Relaxed structures: RbLiTa2O6

Hydrostatic pressure was applied to RbLiTa2O6. The atoms and the lattice relaxed at each pressure.

RbLiTa2O6 (Fm-3m), unstable to distortion according to a learned potential, relaxed in AM05 (SIESTA):
{"group": "Fm-3m", "cell": {"a": 7.956}, "sites": [["Li", "4b", 0, 0, 0.5], ["O", "24d", 0, 0.25, 0.25], ["Rb", "4a", 0, 0, 0], ["Ta", "8c", 0.25, 0.25, 0.25]]}

RbLiTa2O6 (Fm-3m), at 2.5 GPa, relaxed in PBEsol (VASP):
{"group": "Fm-3m", "cell": {"a": 7.933}, "sites": [["Li", "4b", 0, 0, 0.5], ["O", "24d", 0, 0.25, 0.25], ["Rb", "4a", 0, 0, 0], ["Ta", "8c", 0.25, 0.25, 0.25]]}

RbLiTa2O6 (Fm-3m), at 2.5 GPa, relaxed in AM05 (SIESTA):
{"group": "Fm-3m", "cell": {"a": 7.924}, "sites": [["Li", "4b", 0, 0, 0.5], ["O", "24d", 0, 0.25, 0.25], ["Rb", "4a", 0, 0, 0], ["Ta", "8c", 0.25, 0.25, 0.25]]}

RbLiTa2O6 (Fm-3m), at 5 GPa, relaxed in PBEsol (VASP):
{"group": "Fm-3m", "cell": {"a": 7.903}, "sites": [["Li", "4b", 0, 0, 0.5], ["O", "24d", 0, 0.25, 0.25], ["Rb", "4a", 0, 0, 0], ["Ta", "8c", 0.25, 0.25, 0.25]]}

RbLiTa2O6 (Fm-3m), at 5 GPa, relaxed in AM05 (SIESTA):
{"group": "Fm-3m", "cell": {"a": 7.894}, "sites": [["Li", "4b", 0, 0, 0.5], ["O", "24d", 0, 0.25, 0.25], ["Rb", "4a", 0, 0, 0], ["Ta", "8c", 0.25, 0.25, 0.25]]}

RbLiTa2O6 (Fm-3m), at 7.5 GPa, relaxed in PBEsol (VASP):
{"group": "Fm-3m", "cell": {"a": 7.875}, "sites": [["Li", "4b", 0, 0, 0.5], ["O", "24d", 0, 0.25, 0.25], ["Rb", "4a", 0, 0, 0], ["Ta", "8c", 0.25, 0.25, 0.25]]}

RbLiTa2O6 (Fm-3m), at 7.5 GPa, relaxed in AM05 (SIESTA):
{"group": "Fm-3m", "cell": {"a": 7.866}, "sites": [["Li", "4b", 0, 0, 0.5], ["O", "24d", 0, 0.25, 0.25], ["Rb", "4a", 0, 0, 0], ["Ta", "8c", 0.25, 0.25, 0.25]]}

RbLiTa2O6 (Fm-3m), at 10 GPa, relaxed in PBEsol (VASP):
{"group": "Fm-3m", "cell": {"a": 7.848}, "sites": [["Li", "4b", 0, 0, 0.5], ["O", "24d", 0, 0.25, 0.25], ["Rb", "4a", 0, 0, 0], ["Ta", "8c", 0.25, 0.25, 0.25]]}

RbLiTa2O6 (Fm-3m), at 10 GPa, relaxed in AM05 (SIESTA):
{"group": "Fm-3m", "cell": {"a": 7.84}, "sites": [["Li", "4b", 0, 0, 0.5], ["O", "24d", 0, 0.25, 0.25], ["Rb", "4a", 0, 0, 0], ["Ta", "8c", 0.25, 0.25, 0.25]]}
